Relaxed structures: NiAl

A uniaxial stress strained NiAl along [111]. Positive strain is tensile. The atoms and the rest of the lattice relaxed, so that the only stress is the imposed one.

NiAl (Pm-3m), -2% uniaxial strain along [111], relaxed in PBEsol (VASP):
{"group": "R-3m", "cell": {"a": 4.065, "c": 4.859}, "sites": [["Al", "3b", 0, 0, 0.5], ["Ni", "3a", 0, 0, 0]]}

NiAl (Pm-3m), -1% uniaxial strain along [111], relaxed in PBEsol (VASP):
{"group": "R-3m", "cell": {"a": 4.057, "c": 4.909}, "sites": [["Al", "3b", 0, 0, 0.5], ["Ni", "3a", 0, 0, 0]]}

NiAl (Pm-3m), +1% uniaxial strain along [111], relaxed in PBEsol (VASP):
{"group": "R-3m", "cell": {"a": 4.04, "c": 5.008}, "sites": [["Al", "3b", 0, 0, 0.5], ["Ni", "3a", 0, 0, 0]]}

NiAl (Pm-3m), +2% uniaxial strain along [111], relaxed in PBEsol (VASP):
{"group": "R-3m", "cell": {"a": 4.032, "c": 5.057}, "sites": [["Al", "3b", 0, 0, 0.5], ["Ni", "3a", 0, 0, 0]]}

NiAl (Pm-3m), +2% uniaxial strain along [111], relaxed in r2SCAN (VASP):
{"group": "R-3m", "cell": {"a": 4.03, "c": 5.056}, "sites": [["Al", "3b", 0, 0, 0.5], ["Ni", "3a", 0, 0, 0]]}

NiAl (Pm-3m), +2% uniaxial strain along [111], other dimensions held, relaxed in PBEsol (VASP):
{"group": "R-3m", "cell": {"a": 4.048, "c": 5.057}, "sites": [["Al", "3b", 0, 0, 0.5], ["Ni", "3a", 0, 0, 0]]}
